InGa2P2Sb (P3m1)

This crystal was modelled from InGa2As2Sb (P3m1; itself made from GaAs by substitution) by replacing As by P.

Method
VASP relaxed the cell in PBEsol, with PBE PAW potentials (P, Ga_d, In_d, Sb), a 520 eV cutoff, Gaussian smearing of 0.1 eV. A copy was also relaxed with the machine-learned potential PET-MAD-S 1.6, r2SCAN (VASP) and PBE (GPAW).

Computing times, on virtual CPUs of a shared server
Method | k-points | One run
PBEsol (VASP) | 10×10×3 | not given
PBE (GPAW) | 10×10×3 | 2.5 min on 2 CPUs
r2SCAN (VASP) | 10×10×3 | not given
HSEsol (VASP) | 5×5×2 | not given
PET-MAD-S 1.6 | n/a | under 1 s on 1 CPU
One run is the wall time to compute the 6-atom cell from scratch, at fixed geometry with those k-points, plus any analysis of its bands, orbitals and charges, which differs between methods.

The density of states is a broadened average over interpolated bands, and can be 20% or more from the value at the Fermi level itself. The formation energy's elemental references include orthorhombic P.

Structure
The crystal is trigonal, P3m1 (No. 156), with a = 4.061 Å, c = 10.284 Å. Its sites are Ga 1c (2/3, 1/3, 0.3618), 1b (1/3, 2/3, 0.6583); P 1a (0, 0, 0.7263), 1b (1/3, 2/3, 0.4281); In 1a (0, 0, 0.9717); Sb 1c (2/3, 1/3, 0.1039).

Stability
At 0 K, local-orbital PBE+D3 in the program CP2K finds no imaginary vibration at the zone centre.

Properties
Property | Method and value
Formation energy (eV/atom) | PBEsol gives −0.127, PET-MAD-S 1.6 gives −0.262, r2SCAN gives −0.238, PBE gives −0.167
Volume per atom (Å³) | PBEsol gives 24.48, PET-MAD-S 1.6 gives 24.59, r2SCAN gives 24.83, PBE gives 25.78
Bulk modulus (GPa) | PET-MAD-S 1.6 gives 59
Density of states at E_F (states/eV per atom) | PBEsol gives 0.16, r2SCAN gives 0.09, PBE gives 0.13
Highest phonon at Γ (cm⁻¹) | PET-MAD-S 1.6 gives 348

It has no band gap in PBEsol.